Relaxed structures: CuS

A uniaxial stress strained CuS along [110]. Positive strain is tensile. The atoms and the rest of the lattice relaxed, so that the only stress is the imposed one.

CuS (P42/mmc), unstable to distortion according to a learned potential, relaxed in r2SCAN (our DFT code):
{"group": "P4_2/mmc", "cell": {"a": 3.444, "c": 6.017}, "sites": [["Cu", "2c", 0, 0.5, 0], ["S", "2f", 0.5, 0.5, 0.25]]}

CuS (P42/mmc), unstable to distortion according to a learned potential, relaxed in PBEsol (GPAW):
{"group": "P4_2/mmc", "cell": {"a": 3.441, "c": 5.946}, "sites": [["Cu", "2c", 0, 0.5, 0], ["S", "2f", 0.5, 0.5, 0.25]]}

CuS (P42/mmc), unstable to distortion according to a learned potential, relaxed in r2SCAN+D4 (our DFT code):
{"group": "P4_2/mmc", "cell": {"a": 3.421, "c": 6.012}, "sites": [["Cu", "2c", 0, 0.5, 0], ["S", "2f", 0.5, 0.5, 0.25]]}

CuS (P42/mmc), unstable to distortion according to a learned potential, relaxed in PBE+D4 (CP2K):
{"group": "P4_2/mmc", "cell": {"a": 3.421, "c": 6.07}, "sites": [["Cu", "2c", 0, 0.5, 0], ["S", "2f", 0.5, 0.5, 0.25]]}

CuS (P42/mmc), -3% uniaxial strain along [110], relaxed in r2SCAN (our DFT code):
{"group": "Cccm", "cell": {"a": 4.724, "b": 5.009, "c": 6.019}, "sites": [["Cu", "4f", 0.25, 0.25, 0.5], ["S", "4b", 0, 0.5, 0.25]]}

CuS (P42/mmc), -3% uniaxial strain along [110], relaxed in PBEsol (GPAW):
{"group": "Cccm", "cell": {"a": 4.721, "b": 5.003, "c": 5.949}, "sites": [["Cu", "4f", 0.25, 0.25, 0.5], ["S", "4b", 0, 0.5, 0.25]]}

CuS (P42/mmc), -3% uniaxial strain along [110], relaxed in r2SCAN+D4 (our DFT code):
{"group": "Cccm", "cell": {"a": 4.693, "b": 4.981, "c": 6.012}, "sites": [["Cu", "4f", 0.25, 0.25, 0.5], ["S", "4b", 0, 0.5, 0.25]]}

CuS (P42/mmc), -3% uniaxial strain along [110], relaxed in PBE+D4 (CP2K):
{"group": "Cccm", "cell": {"a": 4.694, "b": 4.983, "c": 6.069}, "sites": [["Cu", "4f", 0.25, 0.25, 0.5], ["S", "4b", 0, 0.5, 0.25]]}

CuS (P42/mmc), -1.5% uniaxial strain along [110], relaxed in r2SCAN (our DFT code):
{"group": "Cccm", "cell": {"a": 4.797, "b": 4.94, "c": 6.018}, "sites": [["Cu", "4f", 0.25, 0.25, 0.5], ["S", "4b", 0, 0.5, 0.25]]}

CuS (P42/mmc), -1.5% uniaxial strain along [110], relaxed in PBEsol (GPAW):
{"group": "Cccm", "cell": {"a": 4.794, "b": 4.936, "c": 5.948}, "sites": [["Cu", "4f", 0.25, 0.25, 0.5], ["S", "4b", 0, 0.5, 0.25]]}

CuS (P42/mmc), -1.5% uniaxial strain along [110], relaxed in r2SCAN+D4 (our DFT code):
{"group": "Cccm", "cell": {"a": 4.766, "b": 4.911, "c": 6.011}, "sites": [["Cu", "4f", 0.25, 0.25, 0.5], ["S", "4b", 0, 0.5, 0.25]]}

CuS (P42/mmc), -1.5% uniaxial strain along [110], relaxed in PBE+D4 (CP2K):
{"group": "Cccm", "cell": {"a": 4.766, "b": 4.912, "c": 6.069}, "sites": [["Cu", "4f", 0.25, 0.25, 0.5], ["S", "4b", 0, 0.5, 0.25]]}

CuS (P42/mmc), +1.5% uniaxial strain along [110], relaxed in r2SCAN (our DFT code):
{"group": "Cccm", "cell": {"a": 4.796, "b": 4.944, "c": 6.017}, "sites": [["Cu", "4f", 0.25, 0.25, 0.5], ["S", "4b", 0, 0.5, 0.25]]}

CuS (P42/mmc), +1.5% uniaxial strain along [110], relaxed in PBEsol (GPAW):
{"group": "Cccm", "cell": {"a": 4.795, "b": 4.94, "c": 5.945}, "sites": [["Cu", "4f", 0.25, 0.25, 0.5], ["S", "4b", 0, 0.5, 0.25]]}

CuS (P42/mmc), +1.5% uniaxial strain along [110], relaxed in r2SCAN+D4 (our DFT code):
{"group": "Cccm", "cell": {"a": 4.762, "b": 4.911, "c": 6.013}, "sites": [["Cu", "4f", 0.25, 0.25, 0.5], ["S", "4b", 0, 0.5, 0.25]]}

CuS (P42/mmc), +1.5% uniaxial strain along [110], relaxed in PBE+D4 (CP2K):
{"group": "Cccm", "cell": {"a": 4.762, "b": 4.911, "c": 6.071}, "sites": [["Cu", "4f", 0.25, 0.25, 0.5], ["S", "4b", 0, 0.5, 0.25]]}

CuS (P42/mmc), +3% uniaxial strain along [110], relaxed in r2SCAN (our DFT code):
{"group": "Cccm", "cell": {"a": 4.721, "b": 5.017, "c": 6.017}, "sites": [["Cu", "4f", 0.25, 0.25, 0.5], ["S", "4b", 0, 0.5, 0.25]]}

CuS (P42/mmc), +3% uniaxial strain along [110], relaxed in PBEsol (GPAW):
{"group": "Cccm", "cell": {"a": 4.72, "b": 5.013, "c": 5.945}, "sites": [["Cu", "4f", 0.25, 0.25, 0.5], ["S", "4b", 0, 0.5, 0.25]]}

CuS (P42/mmc), +3% uniaxial strain along [110], relaxed in r2SCAN+D4 (our DFT code):
{"group": "Cccm", "cell": {"a": 4.684, "b": 4.983, "c": 6.015}, "sites": [["Cu", "4f", 0.25, 0.25, 0.5], ["S", "4b", 0, 0.5, 0.25]]}

CuS (P42/mmc), +3% uniaxial strain along [110], relaxed in PBE+D4 (CP2K):
{"group": "Cccm", "cell": {"a": 4.685, "b": 4.984, "c": 6.072}, "sites": [["Cu", "4f", 0.25, 0.25, 0.5], ["S", "4b", 0, 0.5, 0.25]]}

CuS (P42/mmc), +3% uniaxial strain along [110], other dimensions held, relaxed in r2SCAN (our DFT code):
{"group": "Cccm", "cell": {"a": 4.87, "b": 5.017, "c": 6.017}, "sites": [["Cu", "4f", 0.25, 0.25, 0.5], ["S", "4b", 0, 0.5, 0.25]]}

CuS (P42/mmc), +3% uniaxial strain along [110], other dimensions held, relaxed in PBEsol (GPAW):
{"group": "Cccm", "cell": {"a": 4.867, "b": 5.013, "c": 5.946}, "sites": [["Cu", "4f", 0.25, 0.25, 0.5], ["S", "4b", 0, 0.5, 0.25]]}

CuS (P42/mmc), +3% uniaxial strain along [110], other dimensions held, relaxed in r2SCAN+D4 (our DFT code):
{"group": "Cccm", "cell": {"a": 4.838, "b": 4.983, "c": 6.011}, "sites": [["Cu", "4f", 0.25, 0.25, 0.5], ["S", "4b", 0, 0.5, 0.25]]}

CuS (P42/mmc), +3% uniaxial strain along [110], other dimensions held, relaxed in PBE+D4 (CP2K):
{"group": "Cccm", "cell": {"a": 4.839, "b": 4.984, "c": 6.069}, "sites": [["Cu", "4f", 0.25, 0.25, 0.5], ["S", "4b", 0, 0.5, 0.25]]}
